Relaxed structures: HfZrGe2

Films of HfZrGe2 were cut with (010) or (110) faces. Each has the bulk's composition, and bare surfaces. Indices refer to the conventional cell of the ordered crystal (Pmc21). The in-plane lattice was held at the bulk's, and all atoms relaxed.

The (010) surface of HfZrGe2 (Pmc21), 10.7 Å film, relaxed in r2SCAN:
16
Lattice="7.0315 0 0 0 3.9166 0 0 0 22.6515" pbc="T T F"
Ge 5.936 0 6.398
Zr 1.077 1.958 6.728
Hf 3.457 0 7.97
Ge 5.519 1.958 8.016
Ge 1.959 1.958 9.226
Hf 0.038 0 9.27
Zr 4.593 1.958 10.617
Ge 2.639 0 10.82
Ge 6.154 0 11.831
Zr 1.077 1.958 12.034
Hf 3.553 0 13.382
Ge 5.475 1.958 13.426
Ge 2.003 1.958 14.635
Hf 6.973 0 14.681
Zr 4.593 1.958 15.924
Ge 2.421 0 16.253

The (010) surface of HfZrGe2 (Pmc21), 10.7 Å film, relaxed in PBEsol:
16
Lattice="6.9615 0 0 0 3.896 0 0 0 22.6515" pbc="T T F"
Ge 5.889 0 6.412
Zr 1.071 1.948 6.766
Hf 3.426 0 8.009
Ge 5.459 1.948 8.037
Ge 1.94 1.948 9.248
Hf 0.032 0 9.27
Zr 4.542 1.948 10.624
Ge 2.606 0 10.832
Ge 6.087 0 11.819
Zr 1.061 1.948 12.027
Hf 3.513 0 13.381
Ge 5.421 1.948 13.404
Hf 6.907 0 14.642
Ge 1.979 1.948 14.614
Zr 4.552 1.948 15.886
Ge 2.409 0 16.24

The (110) surface of HfZrGe2 (Pmc21), 9.4 Å film, relaxed in r2SCAN:
24
Lattice="7.0315 0 0 0 6.6441 0 0 0 21.6936" pbc="T T F"
Zr 0.983 3.753 6.81
Hf 0.05 0.418 6.907
Ge 2.609 1.72 7.216
Ge 5.462 5.024 7.231
Ge 5.874 2.578 7.801
Ge 2.172 5.883 7.842
Zr 4.546 0.443 8.879
Hf 3.512 3.762 8.877
Zr 0.992 1.51 9.633
Hf 0.045 4.831 9.625
Ge 5.485 2.757 10.523
Ge 2.58 6.075 10.525
Ge 6.095 0.292 11.168
Ge 1.969 3.61 11.171
Hf 3.56 1.536 12.069
Zr 4.508 4.858 12.061
Hf 7.028 2.605 12.816
Zr 1.031 5.924 12.815
Ge 5.688 0.484 13.851
Ge 2.359 3.789 13.892
Ge 1.946 1.343 14.463
Ge 6.125 4.647 14.477
Hf 3.566 5.949 14.787
Zr 4.499 2.614 14.884

The (110) surface of HfZrGe2 (Pmc21), 9.4 Å film, relaxed in PBEsol:
24
Lattice="6.9615 0 0 0 6.6014 0 0 0 21.6936" pbc="T T F"
Zr 0.974 3.732 6.832
Hf 0.046 0.419 6.922
Ge 2.607 1.716 7.231
Ge 5.382 5 7.242
Ge 5.806 2.57 7.826
Ge 2.166 5.853 7.853
Zr 4.507 0.444 8.906
Hf 3.472 3.741 8.905
Zr 0.983 1.506 9.629
Hf 0.042 4.808 9.619
Ge 5.432 2.741 10.521
Ge 2.553 6.04 10.523
Ge 6.033 0.286 11.171
Ge 1.951 3.585 11.173
Hf 3.523 1.518 12.074
Zr 4.464 4.821 12.065
Hf 6.953 2.585 12.789
Zr 1.026 5.883 12.788
Ge 5.647 0.473 13.84
Ge 2.325 3.756 13.867
Ge 1.901 1.326 14.452
Ge 6.088 4.61 14.462
Hf 3.526 5.907 14.771
Zr 4.455 2.594 14.861
